Relaxed structures: W3Mo2

In W3Mo2, every W atom was replaced by Al or Ta. Each began in the structure of W3Mo2, and the atoms and the lattice relaxed within its symmetry.

W3Mo2 (Fmmm), relaxed in PBEsol (VASP):
{"group": "Fmmm", "cell": {"a": 3.145, "b": 4.452, "c": 22.253}, "sites": [["Mo", "8i", 0, 0, 0.2004], ["W", "4a", 0, 0, 0], ["W", "8i", 0, 0, 0.3994]]}

W3Mo2 (Fmmm), relaxed in TPSS (VASP):
{"group": "Fmmm", "cell": {"a": 3.164, "b": 4.48, "c": 22.389}, "sites": [["Mo", "8i", 0, 0, 0.2003], ["W", "4a", 0, 0, 0], ["W", "8i", 0, 0, 0.3995]]}

Al3Mo2 (Fmmm), unstable to distortion according to a learned potential, relaxed in TPSS (VASP):
{"group": "Fmmm", "cell": {"a": 3.241, "b": 4.436, "c": 21.845}, "sites": [["Al", "4a", 0, 0, 0], ["Al", "8i", 0, 0, 0.3965], ["Mo", "8i", 0, 0, 0.2]]}

Al3Mo2 (Fmmm), unstable to distortion according to a learned potential, relaxed in PBE (CP2K):
{"group": "Fmmm", "cell": {"a": 3.264, "b": 4.46, "c": 21.941}, "sites": [["Al", "4a", 0, 0, 0], ["Al", "8i", 0, 0, 0.3963], ["Mo", "8i", 0, 0, 0.2]]}

Ta3Mo2 (Fmmm), relaxed in TPSS (VASP):
{"group": "Fmmm", "cell": {"a": 3.226, "b": 4.632, "c": 22.682}, "sites": [["Mo", "8i", 0, 0, 0.2029], ["Ta", "4a", 0, 0, 0], ["Ta", "8i", 0, 0, 0.3957]]}

Ta3Mo2 (Fmmm), held on the lattice of W3Mo2, relaxed in PBEsol (VASP):
{"group": "Fmmm", "cell": {"a": 3.145, "b": 4.452, "c": 22.253}, "sites": [["Mo", "8i", 0, 0, 0.2027], ["Ta", "4a", 0, 0, 0], ["Ta", "8i", 0, 0, 0.396]]}

Ta3Mo2 (Fmmm), held on the lattice of W3Mo2, relaxed in TPSS (VASP):
{"group": "Fmmm", "cell": {"a": 3.164, "b": 4.48, "c": 22.39}, "sites": [["Mo", "8i", 0, 0, 0.2026], ["Ta", "4a", 0, 0, 0], ["Ta", "8i", 0, 0, 0.3962]]}

Ta3Mo2 (Fmmm), held on the lattice of W3Mo2, relaxed in PBE (CP2K):
{"group": "Fmmm", "cell": {"a": 3.172, "b": 4.489, "c": 22.447}, "sites": [["Mo", "8i", 0, 0, 0.2025], ["Ta", "4a", 0, 0, 0], ["Ta", "8i", 0, 0, 0.3962]]}
